Relaxed structures: HfZrSe3Te

One point defect at a time was put into HfZrSe3Te: Se vacancy (site 3 of 3); Hf vacancy. The perfect cell has 24 atoms. Its lattice was held, and the atoms relaxed.

A neutral Se vacancy (site 3 of 3) in HfZrSe3Te (P3m1), 24-atom cell, relaxed in r2SCAN+D3(BJ) (VASP):
{"group": "P3m1", "cell": {"a": 7.63, "c": 12.678}, "sites": [["Hf", "1b", "1/3", "2/3", 0.0135], ["Hf", "3d", 0.3334, 0.1667, 0.0154], ["Se", "1a", 0, 0, 0.1319], ["Se", "1c", "2/3", "1/3", 0.3676], ["Se", "3d", 0.0012, 0.5006, 0.1313], ["Se", "3d", 0.1662, 0.3324, 0.3743], ["Se", "3d", 0.5017, 0.0035, 0.6181], ["Te", "1c", "2/3", "1/3", 0.8701], ["Te", "3d", 0.1659, 0.3318, 0.869], ["Zr", "1b", "1/3", "2/3", 0.495], ["Zr", "3d", 0.3399, 0.1699, 0.4921]]}

A neutral Se vacancy (site 3 of 3) in HfZrSe3Te (P3m1), 24-atom cell, relaxed in rev-vdW-DF2 (VASP):
{"group": "P3m1", "cell": {"a": 7.579, "c": 12.627}, "sites": [["Hf", "1b", "1/3", "2/3", 0.0131], ["Hf", "3d", 0.3333, 0.1667, 0.0153], ["Se", "1a", 0, 0, 0.1351], ["Se", "1c", "2/3", "1/3", 0.3652], ["Se", "3d", 0.0014, 0.5007, 0.1344], ["Se", "3d", 0.1653, 0.3306, 0.3721], ["Se", "3d", 0.5017, 0.0034, 0.6214], ["Te", "1c", "2/3", "1/3", 0.8668], ["Te", "3d", 0.1658, 0.3316, 0.8657], ["Zr", "1b", "1/3", "2/3", 0.4966], ["Zr", "3d", 0.3443, 0.1721, 0.4917]]}
